Relaxed structures: NbIr

The outermost plane of Nb on both faces of a (101) film of NbIr was replaced by V, Mn or Ta. The film has 8 atoms in its cell. They relaxed, at the in-plane lattice that an earlier step gave it.

A (101) film of NbIr, about 9 Å thick, relaxed in PBEsol:
8
Lattice="4.7861 0 0 0 2.841 0 0 0 19.859" pbc="T T F"
Nb 3.192 0 6.538
Ir 0.766 1.42 6.594
Nb 1.354 0 8.79
Ir 3.736 1.42 8.761
Nb 4.572 0 11.069
Ir 2.191 1.42 11.098
Nb 2.734 0 13.321
Ir 0.374 1.42 13.265

A (101) film of NbIr, about 9 Å thick, with V for the outermost Nb, spin-polarized, relaxed in PBEsol:
8
Lattice="4.7861 0 0 0 2.841 0 0 0 19.7826" pbc="T T F"
Ir 0.692 1.42 6.597
V 3.143 0 6.673
Nb 1.35 0 8.724
Ir 3.705 1.42 8.711
Nb 4.577 0 11.059
Ir 2.222 1.42 11.071
V 2.784 0 13.11
Ir 0.449 1.42 13.186

A (101) film of NbIr, about 9 Å thick, with Mn for the outermost Nb, spin-polarized, relaxed in PBEsol:
8
Lattice="4.7861 0 0 0 2.841 0 0 0 19.7826" pbc="T T F"
Mn 3.232 0 6.57
Ir 0.812 1.42 6.652
Ir 3.817 1.42 8.734
Nb 1.489 0 8.752
Nb 4.437 0 11.031
Ir 2.11 1.42 11.049
Ir 0.329 1.42 13.131
Mn 2.695 0 13.213

A (101) film of NbIr, about 9 Å thick, with Ta for the outermost Nb, relaxed in PBEsol:
8
Lattice="4.7861 0 0 0 2.841 0 0 0 19.7826" pbc="T T F"
Ta 3.216 0 6.511
Ir 0.792 1.42 6.536
Ir 3.728 1.42 8.721
Nb 1.345 0 8.754
Nb 4.581 0 11.028
Ir 2.198 1.42 11.061
Ir 0.349 1.42 13.246
Ta 2.71 0 13.272
